Relaxed structures: VMoN2

In VMoN2, every V atom was replaced by Cr or Ta. Each began in the structure of VMoN2, and the atoms and the lattice relaxed within its symmetry.

VMoN2 (P-3m1), relaxed in PBEsol (Quantum ESPRESSO):
{"group": "P-3m1", "cell": {"a": 2.779, "c": 5.438}, "sites": [["Mo", "1a", 0, 0, 0], ["N", "2d", "1/3", "2/3", 0.7354], ["V", "1b", 0, 0, 0.5]]}

TaMoN2 (P-3m1), held on the lattice of VMoN2, relaxed in PBEsol (Quantum ESPRESSO):
{"group": "P-3m1", "cell": {"a": 2.779, "c": 5.437}, "sites": [["Mo", "1a", 0, 0, 0], ["N", "2d", "1/3", "2/3", 0.7533], ["Ta", "1b", 0, 0, 0.5]]}

TaMoN2 (P-3m1), held on the lattice of VMoN2, relaxed in r2SCAN (VASP):
{"group": "P-3m1", "cell": {"a": 2.805, "c": 5.466}, "sites": [["Mo", "1a", 0, 0, 0], ["N", "2d", "1/3", "2/3", 0.752], ["Ta", "1b", 0, 0, 0.5]]}
